Relaxed structures: Ga3AlN2P2

In Ga3AlN2P2, every P atom was replaced by As or Sb. Each began in the structure of Ga3AlN2P2, and the atoms and the lattice relaxed within its symmetry.

Ga3AlN2As2 (Cmm2), relaxed in PBEsol (Quantum ESPRESSO):
{"group": "Cmm2", "cell": {"a": 7.111, "b": 7.185, "c": 5.075}, "sites": [["Al", "2a", 0, 0, 0.0704], ["As", "4e", 0, 0.2438, 0.7524], ["Ga", "2b", 0, 0.5, 0.0468], ["Ga", "4c", 0.25, 0.25, 0.4446], ["N", "4d", 0.2456, 0, 0.2444]]}

Ga3AlN2As2 (Cmm2), held on the lattice of Ga3AlN2P2, relaxed in PBEsol (Quantum ESPRESSO):
{"group": "Cmm2", "cell": {"a": 7.008, "b": 7.039, "c": 4.935}, "sites": [["Al", "2a", 0, 0, 0.0743], ["As", "4e", 0, 0.2429, 0.7517], ["Ga", "2b", 0, 0.5, 0.0486], ["Ga", "4c", 0.25, 0.25, 0.4429], ["N", "4d", 0.2469, 0, 0.2439]]}
